Crystal record: CuGa4Al (I4/mcm)

The starting structure is a calculated one from the Alexandria database (agm005920653).

We optimised the atoms and lattice with plane-wave r2SCAN in VASP, keeping the symmetry. For comparison we relaxed it with PBEsol (GPAW) and the machine-learned potential PET-OMAD-S.

Computing times, on virtual CPUs of a shared Intel Xeon server
Method | k-points | One run
r2SCAN (VASP) | 8×8×8 | not given
PBEsol (GPAW) | 8×8×8 | 4.3 min on 2 CPUs
OFR2 (VASP) | 8×8×8 | not given
HSE06 (VASP) | 8×8×8 | not given
PET-OMAD-S | n/a | under 1 s on 1 CPU
One run is the wall time to compute the 12-atom cell from scratch, at fixed geometry with those k-points, plus any analysis of its bands, orbitals and charges, which differs between methods. HSE06 (VASP) takes its exact exchange from every second k-point along each axis.

The density of states is a broadened average over interpolated bands, and can be 20% or more from the value at the Fermi level itself. The k-mesh alone can make changes of about 3% in the density of states, so its trend here is hardly resolved.

data_CuGa4Al
_symmetry_space_group_name_H-M 'I4/mcm'
_symmetry_Int_Tables_number 140
_cell_length_a 6.234
_cell_length_b 6.234
_cell_length_c 10.132
_cell_angle_alpha 90
_cell_angle_beta 90
_cell_angle_gamma 90
loop_
_atom_site_label
_atom_site_fract_x
_atom_site_fract_y
_atom_site_fract_z
Al1 0 0 0
Cu1 0 0 0.25
Ga1 0.35 0.15 0.1384

Method | Formation energy (eV/atom) | Bulk modulus (GPa) | Density of states within 0.4 eV of E_F (states/eV per atom)
r2SCAN | 0.001 | n/a | 0.30
PBEsol | −0.055 | n/a | 0.32
PET-OMAD-S | −0.045 | 74 | n/a

At 0 K, PET-OMAD-S finds no imaginary vibration at the zone centre.